Relaxed structures: CdSnP2

In CdSnP2, one Sn atom in 8 was replaced by Ni or Ag. All runs used one cell of 32 atoms, in which the atoms and the lattice relaxed.

Ni substituting for Sn in CdSnP2 (I-42d), 1 in 8, relaxed in r2SCAN (our DFT code):
{"group": "I-4", "cell": {"a": 8.35, "c": 22.674}, "sites": [["Cd", "4e", 0, 0, 0.2541], ["Cd", "4f", 0, 0.5, 0.0042], ["Cd", "8g", 0.2422, 0.2532, 0.628], ["Ni", "2d", 0, 0.5, 0.75], ["P", "8g", 0.0016, 0.7207, 0.6973], ["P", "8g", 0.0027, 0.7492, 0.1881], ["P", "8g", 0.0033, 0.2504, 0.9378], ["P", "8g", 0.0048, 0.2419, 0.4338], ["Sn", "2a", 0, 0, 0], ["Sn", "2b", 0, 0, 0.5], ["Sn", "2c", 0, 0.5, 0.25], ["Sn", "8g", 0.2413, 0.7444, 0.6294]]}

Ni substituting for Sn in CdSnP2 (I-42d), 1 in 8, relaxed in PBEsol (our DFT code):
{"group": "I-4", "cell": {"a": 8.28, "c": 22.612}, "sites": [["Cd", "4e", 0, 0, 0.255], ["Cd", "4f", 0, 0.5, 0.0041], ["Cd", "8g", 0.2424, 0.2525, 0.6279], ["Ni", "2d", 0, 0.5, 0.75], ["P", "8g", 0.0011, 0.2523, 0.9377], ["P", "8g", 0.0012, 0.7518, 0.1883], ["P", "8g", 0.0012, 0.28, 0.6974], ["P", "8g", 0.0034, 0.2441, 0.4338], ["Sn", "2a", 0, 0, 0], ["Sn", "2b", 0, 0, 0.5], ["Sn", "2c", 0, 0.5, 0.25], ["Sn", "8g", 0.2403, 0.7443, 0.6295]]}

Ni substituting for Sn in CdSnP2 (I-42d), 1 in 8, relaxed in r2SCAN+rVV10 (our DFT code):
{"group": "I-4", "cell": {"a": 8.32, "c": 22.564}, "sites": [["Cd", "4e", 0, 0, 0.2545], ["Cd", "4f", 0, 0.5, 0.0045], ["Cd", "8g", 0.2419, 0.2531, 0.6279], ["Ni", "2d", 0, 0.5, 0.75], ["P", "8g", 0.0011, 0.7209, 0.6975], ["P", "8g", 0.0023, 0.7497, 0.1881], ["P", "8g", 0.003, 0.2508, 0.9379], ["P", "8g", 0.0048, 0.2421, 0.4337], ["Sn", "2a", 0, 0, 0], ["Sn", "2b", 0, 0, 0.5], ["Sn", "2c", 0, 0.5, 0.25], ["Sn", "8g", 0.2411, 0.7442, 0.6295]]}

Ni substituting for Sn in CdSnP2 (I-42d), 1 in 8, relaxed in HSE06 (our DFT code):
{"group": "I-4", "cell": {"a": 8.349, "c": 22.672}, "sites": [["Cd", "4e", 0, 0, 0.2524], ["Cd", "4f", 0, 0.5, 0.0044], ["Cd", "8g", 0.2416, 0.2535, 0.6278], ["Ni", "2d", 0, 0.5, 0.75], ["P", "8g", 0.0029, 0.722, 0.6976], ["P", "8g", 0.0031, 0.7475, 0.1878], ["P", "8g", 0.0042, 0.2499, 0.9379], ["P", "8g", 0.0056, 0.2409, 0.4338], ["Sn", "2a", 0, 0, 0], ["Sn", "2b", 0, 0, 0.5], ["Sn", "2c", 0, 0.5, 0.25], ["Sn", "8g", 0.2416, 0.7445, 0.6293]]}

Ni substituting for Sn in CdSnP2 (I-42d), 1 in 8, relaxed in LDA (CP2K):
{"group": "I-4", "cell": {"a": 8.21, "c": 22.405}, "sites": [["Cd", "4e", 0, 0, 0.2554], ["Cd", "4f", 0, 0.5, 0.0037], ["Cd", "8g", 0.2423, 0.2518, 0.628], ["Ni", "2d", 0, 0.5, 0.75], ["P", "8g", 0.0005, 0.7189, 0.6971], ["P", "8g", 0.0018, 0.2509, 0.9376], ["P", "8g", 0.002, 0.7509, 0.1885], ["P", "8g", 0.0045, 0.2434, 0.434], ["Sn", "2a", 0, 0, 0], ["Sn", "2b", 0, 0, 0.5], ["Sn", "2c", 0, 0.5, 0.25], ["Sn", "8g", 0.2411, 0.7443, 0.6293]]}

Ag substituting for Sn in CdSnP2 (I-42d), 1 in 8, relaxed in r2SCAN (our DFT code):
{"group": "I-4", "cell": {"a": 8.368, "c": 23.09}, "sites": [["Ag", "2d", 0, 0.5, 0.75], ["Cd", "4e", 0, 0, 0.2524], ["Cd", "4f", 0, 0.5, 0.501], ["Cd", "8g", 0.2473, 0.25, 0.626], ["P", "8g", 0.0019, 0.7413, 0.6898], ["P", "8g", 0.0027, 0.2476, 0.4376], ["P", "8g", 0.0035, 0.7476, 0.1878], ["P", "8g", 0.0051, 0.2462, 0.9366], ["Sn", "2a", 0, 0, 0], ["Sn", "2b", 0, 0, 0.5], ["Sn", "2c", 0, 0.5, 0.25], ["Sn", "8g", 0.2453, 0.752, 0.6269]]}

Ag substituting for Sn in CdSnP2 (I-42d), 1 in 8, relaxed in PBEsol (our DFT code):
{"group": "I-4", "cell": {"a": 8.3, "c": 22.987}, "sites": [["Ag", "2d", 0, 0.5, 0.75], ["Cd", "4e", 0, 0, 0.253], ["Cd", "4f", 0, 0.5, 0.5009], ["Cd", "8g", 0.2475, 0.2493, 0.626], ["P", "8g", 0.0007, 0.2596, 0.6904], ["P", "8g", 0.0015, 0.2494, 0.4374], ["P", "8g", 0.002, 0.75, 0.188], ["P", "8g", 0.0028, 0.2482, 0.9365], ["Sn", "2a", 0, 0, 0], ["Sn", "2b", 0, 0, 0.5], ["Sn", "2c", 0, 0.5, 0.25], ["Sn", "8g", 0.2443, 0.7514, 0.6271]]}

Ag substituting for Sn in CdSnP2 (I-42d), 1 in 8, relaxed in r2SCAN+rVV10 (our DFT code):
{"group": "I-4", "cell": {"a": 8.334, "c": 22.992}, "sites": [["Ag", "2d", 0, 0.5, 0.75], ["Cd", "4e", 0, 0, 0.2525], ["Cd", "4f", 0, 0.5, 0.501], ["Cd", "8g", 0.2474, 0.25, 0.6259], ["P", "8g", 0.0013, 0.7411, 0.6899], ["P", "8g", 0.0025, 0.2479, 0.4376], ["P", "8g", 0.0033, 0.748, 0.1878], ["P", "8g", 0.0048, 0.2465, 0.9366], ["Sn", "2a", 0, 0, 0], ["Sn", "2b", 0, 0, 0.5], ["Sn", "2c", 0, 0.5, 0.25], ["Sn", "8g", 0.245, 0.7519, 0.6269]]}

Ag substituting for Sn in CdSnP2 (I-42d), 1 in 8, relaxed in HSE06 (our DFT code):
{"group": "I-4", "cell": {"a": 8.363, "c": 23.129}, "sites": [["Ag", "2d", 0, 0.5, 0.75], ["Cd", "4e", 0, 0, 0.2514], ["Cd", "4f", 0, 0.5, 0.5011], ["Cd", "8g", 0.2474, 0.2501, 0.6257], ["P", "8g", 0.003, 0.7421, 0.6888], ["P", "8g", 0.003, 0.2472, 0.438], ["P", "8g", 0.0044, 0.7463, 0.1875], ["P", "8g", 0.0057, 0.2455, 0.9368], ["Sn", "2a", 0, 0, 0], ["Sn", "2b", 0, 0, 0.5], ["Sn", "2c", 0, 0.5, 0.25], ["Sn", "8g", 0.2457, 0.7524, 0.6263]]}

Ag substituting for Sn in CdSnP2 (I-42d), 1 in 8, relaxed in LDA (CP2K):
{"group": "I-4", "cell": {"a": 8.234, "c": 22.78}, "sites": [["Ag", "2d", 0, 0.5, 0.75], ["Cd", "4e", 0, 0, 0.2529], ["Cd", "4f", 0, 0.5, 0.5011], ["Cd", "8g", 0.248, 0.2491, 0.6258], ["P", "8g", 0.0005, 0.7401, 0.6899], ["P", "8g", 0.0026, 0.2486, 0.4377], ["P", "8g", 0.003, 0.7488, 0.188], ["P", "8g", 0.0039, 0.2469, 0.9365], ["Sn", "2a", 0, 0, 0], ["Sn", "2b", 0, 0, 0.5], ["Sn", "2c", 0, 0.5, 0.25], ["Sn", "8g", 0.2448, 0.7517, 0.627]]}
